Relaxed structures: EuCuGa3

Films of EuCuGa3 with (100) faces were cut to different thicknesses. Each has the bulk's composition, and bare surfaces. The in-plane lattice was held at the bulk's, and all atoms relaxed.

The (100) surface of EuCuGa3 (I4mm), 4.2 Å film, spin-polarized, not the ground state, relaxed in PBEsol:
10
Lattice="10.4497 0 0 0 4.1716 0 0 0 15.091" pbc="T T F"
Ga 7.739 0 6.337
Ga 9.296 2.086 6.449
Ga 2.576 0 6.471
Cu 1.299 2.086 6.615
Eu 5.214 2.086 6.592
Cu 6.524 0 8.476
Eu 10.438 0 8.499
Ga 4.071 0 8.642
Ga 7.801 2.086 8.62
Ga 2.515 2.086 8.754

The (100) surface of EuCuGa3 (I4mm), 4.2 Å film, spin-polarized, not the ground state, relaxed in r2SCAN:
10
Lattice="10.5537 0 0 0 4.2133 0 0 0 15.091" pbc="T T F"
Ga 2.559 0 6.53
Ga 7.886 0 6.474
Ga 9.389 2.107 6.452
Cu 1.271 2.107 6.571
Eu 5.279 2.107 6.563
Eu 0.002 0 8.528
Cu 6.548 0 8.52
Ga 4.113 0 8.639
Ga 2.61 2.107 8.616
Ga 7.836 2.107 8.561

The (100) surface of EuCuGa3 (I4mm), 6.3 Å film, spin-polarized, not the ground state, relaxed in PBEsol:
15
Lattice="10.4497 0 0 0 4.1716 0 0 0 17.1819" pbc="T T F"
Ga 7.732 0 6.403
Ga 9.24 2.086 6.379
Eu 5.288 2.086 6.521
Ga 2.532 0 6.561
Cu 1.192 2.086 6.64
Ga 4.224 0 8.591
Cu 6.582 0 8.591
Eu 10.355 0 8.591
Ga 2.653 2.086 8.591
Ga 7.815 2.086 8.591
Cu 1.192 2.086 10.542
Ga 2.532 0 10.621
Eu 5.288 2.086 10.661
Ga 7.732 0 10.779
Ga 9.24 2.086 10.802

The (100) surface of EuCuGa3 (I4mm), 6.3 Å film, spin-polarized, not the ground state, relaxed in r2SCAN:
15
Lattice="10.5537 0 0 0 4.2133 0 0 0 17.1819" pbc="T T F"
Ga 7.835 0 6.407
Ga 9.324 2.107 6.376
Eu 5.344 2.107 6.459
Ga 2.559 0 6.56
Cu 1.204 2.107 6.623
Ga 4.255 0 8.591
Cu 6.635 0 8.591
Eu 10.46 0 8.591
Ga 2.675 2.107 8.591
Ga 7.874 2.107 8.591
Ga 2.559 0 10.622
Cu 1.204 2.107 10.559
Eu 5.344 2.107 10.723
Ga 7.835 0 10.775
Ga 9.324 2.107 10.806

The (100) surface of EuCuGa3 (I4mm), 8.4 Å film, spin-polarized, not the ground state, relaxed in PBEsol:
20
Lattice="10.4497 0 0 0 4.1716 0 0 0 19.2729" pbc="T T F"
Ga 7.724 0 6.423
Ga 9.201 2.086 6.389
Ga 2.57 0 6.492
Eu 5.258 2.086 6.549
Cu 1.207 2.086 6.566
Eu 10.397 0 8.495
Ga 4.183 0 8.58
Cu 6.548 0 8.597
Ga 2.592 2.086 8.567
Ga 7.793 2.086 8.641
Ga 2.568 0 10.632
Ga 7.816 0 10.706
Cu 1.324 2.086 10.676
Ga 9.408 2.086 10.693
Eu 5.173 2.086 10.778
Eu 0.034 0 12.724
Cu 6.432 0 12.707
Ga 2.499 2.086 12.85
Ga 7.794 2.086 12.781
Ga 3.976 0 12.884

The (100) surface of EuCuGa3 (I4mm), 8.4 Å film, spin-polarized, not the ground state, relaxed in r2SCAN:
20
Lattice="10.5537 0 0 0 4.2133 0 0 0 19.2729" pbc="T T F"
Ga 7.83 0 6.404
Ga 9.251 2.107 6.385
Ga 2.583 0 6.461
Cu 1.198 2.107 6.545
Eu 5.343 2.107 6.473
Ga 4.221 0 8.533
Eu 10.5 0 8.493
Ga 2.622 2.107 8.539
Cu 6.623 0 8.593
Ga 7.875 2.107 8.671
Ga 2.598 0 10.602
Ga 7.898 0 10.734
Cu 1.346 2.107 10.679
Ga 9.498 2.107 10.74
Eu 5.223 2.107 10.78
Cu 6.474 0 12.728
Eu 0.066 0 12.8
Ga 7.859 2.107 12.812
Ga 3.974 0 12.888
Ga 2.553 2.107 12.869
